Relaxed structures: HfNbTi2O8

In HfNbTi2O8, a fraction x of the Nb atoms was replaced by Ta. Every composition used one cell of 24 atoms with 2 of these sites, and the atoms and the lattice relaxed.

HfTaTi2O8 (Cmm2), spin-polarized, relaxed in PBEsol:
{"group": "Cmm2", "cell": {"a": 6.621, "b": 6.697, "c": 6.101}, "sites": [["Hf", "2a", 0, 0, 0.9965], ["O", "4d", 0.199, 0, 0.2593], ["O", "4d", 0.2, 0, 0.7373], ["O", "4e", 0, 0.3022, 0.4963], ["O", "4e", 0, 0.3099, 0.002], ["Ta", "2b", 0, 0.5, 0.2591], ["Ti", "2a", 0, 0, 0.5075], ["Ti", "2b", 0, 0.5, 0.7471]]}
